Monoclinic Ge2Sn5C5 from first principles

This crystal was built from Ge2Si5C5 (Cm; itself made from C by substitution) by replacing Si by Sn.

How was it computed?
We optimised the atoms and lattice with plane-wave PBE, keeping the symmetry. For comparison we relaxed it with the machine-learned potential PET-OMAD-S.

Computing times, on virtual CPUs of a shared Intel Xeon (Granite Rapids) server
Method | k-points | One run
PBE | 9×9×5 | 5 min on 2 CPUs
r2SCAN | 9×9×5 | 5.7 min on 6 CPUs
PET-OMAD-S | n/a | under 1 s on 1 CPU
One run is the wall time to compute the 12-atom cell from scratch, at fixed geometry with those k-points, plus any analysis of its bands, orbitals and charges, which differs between methods.

An atom moved by 1.2 Å as the cell relaxed, so its bonds may not be those that it was built with. The cell's proportions changed by 52% as it relaxed. A machine-learned potential finds that this structure, once disturbed, distorts and gains at least 117 meV per atom. The density of states is a broadened average over interpolated bands, and can be 20% or more from the value at the Fermi level itself. The formation energy's elemental references include diamond-cubic C.

Where are the atoms?
data_Ge2Sn5C5
_symmetry_space_group_name_H-M 'Cm'
_symmetry_Int_Tables_number 8
_cell_length_a 20.934
_cell_length_b 3.088
_cell_length_c 7.15
_cell_angle_alpha 90
_cell_angle_beta 101.4
_cell_angle_gamma 90
loop_
_atom_site_label
_atom_site_fract_x
_atom_site_fract_y
_atom_site_fract_z
C1 0.3023 0 0.2106
C2 0.6547 0 0.2651
C3 0.0301 0 0.3982
C4 0.2595 0 0.0247
C5 0.732 0 0.9402
Sn1 0.9619 0 0.0799
Sn2 0.2215 0 0.3873
Sn3 0.9605 0 0.6031
Sn4 0.3138 0 0.7491
Sn5 0.624 0 0.9322
Ge1 0.8606 0 0.2817
Ge2 0.5791 0 0.378

What does the calculation predict?
Property | Method and value
Formation energy (eV/atom) | PBE gives 0.817, PET-OMAD-S gives 0.803
Volume per atom (Å³) | PBE gives 18.88, PET-OMAD-S gives 17.58
Density of states within 0.4 eV of E_F (states/eV per atom) | PBE gives 0.25

It has no band gap in PBE, and the states at the Fermi level are mainly Sn p and C p.

What is known of its stability?
At 0 K, PET-OMAD-S finds it unstable, with imaginary vibration at the zone centre (down to 163i cm⁻¹). In PBE it is unstable against its elements.